BaSr3H6Br2 (Cm)

BaSr3H6Br2 was built from Ba2H3Br (P-3m1) by replacing 75% of the Ba by Sr in an ordered pattern.

How was it computed?
Structure relaxed by r2SCAN in our DFT code. Also run on that structure: G0W0@r2SCAN (VASP). Relaxed separately: PBEsol (our DFT code).

Computing times, on virtual CPUs of a shared AMD EPYC server
Method | k-points | One run
r2SCAN (our DFT code) | 5×5×5 | 88 s on 1 CPU
PBEsol (our DFT code) | 5×5×5 | 58 s on 1 CPU
HSE06 (Quantum ESPRESSO) | 3×3×3 | not given
G0W0@r2SCAN (VASP) | 3×3×3 | not given
evGW0@r2SCAN (VASP) | 2×2×2 | not given
RPA@r2SCAN (VASP) | n/a | not given
One run is the wall time to compute the 12-atom cell from scratch, at fixed geometry with those k-points, plus any analysis of its bands, orbitals and charges, which differs between methods. The RPA's time for a cell covers about twenty starts of its program, on the primitive cell and several k-meshes, which count as one run.

The G0W0@r2SCAN gap is rough, as its basis and k-mesh aren't fully converged. The formation energy's elemental references include the Br2 molecule.

What does the calculation predict?
Method | Band gap (eV) | Formation energy (eV/atom) | Volume per atom (Å³) | Mean static permittivity
r2SCAN | 2.61 | −1.166 | 19.05 | 11.1
G0W0@r2SCAN | 4.03 | n/a | n/a | n/a
PBEsol | 1.85 | −1.058 | 18.19 | 11.3

In r2SCAN the gap is indirect; the valence edge is mainly H s; the conduction edge is mainly Sr d and Ba d. The self-consistent evGW0@r2SCAN in the program VASP gives a band gap of 4.16 eV. The cohesive energies that follow leave out zero-point motion and spin-orbit coupling. Auxiliary-field quantum Monte Carlo (AFQMC, in our DFT code with VASP) gives a cohesive energy of 3.10 ± 0.09 eV/atom at the r2SCAN geometry, while PBEsol gives 3.07, r2SCAN gives 3.14, Hartree-Fock gives 2.33 and the RPA on Hartree-Fock's orbitals gives 2.98.

What is known of its stability?
At 0 K, r2SCAN finds no imaginary vibration at the zone centre. Its r2SCAN energy of mixing from Ba2H3Br and Sr2H3Br in the P-3m1 structure is +8 meV/atom. The RPA's numerical error is about 5 meV per atom in a crystal with a clear gap and 15 in one without, or at times three times that, so it doesn't resolve smaller differences. In RPA@r2SCAN (VASP), at the r2SCAN geometry, this crystal's formation energy from the elements is −1.156 eV/atom, and its energy of mixing from Ba2H3Br and Sr2H3Br in the P-3m1 structure is 0.9 meV/atom.

Where are the atoms?
The crystal is monoclinic (Cm). Its primitive cell in POSCAR format:
BaSr3H6Br2
1.0
-2.1188 -3.6699 0
6.359 -3.6714 -0.0023
-4.2409 0.0019 7.3479
H Br Ba Sr
6 2 1 3
Direct
0.9966 0.0039 0.0069
0.5022 0.4994 0.9957
0.4234 0.9078 0.1532
0.9209 0.4153 0.1583
0.5723 0.0811 0.8554
0.0729 0.6054 0.8541
0.2521 0.7393 0.4958
0.7556 0.2532 0.4889
0.1006 0.2324 0.7989
0.5939 0.7382 0.8121
0.9045 0.7632 0.191
0.4051 0.2607 0.1898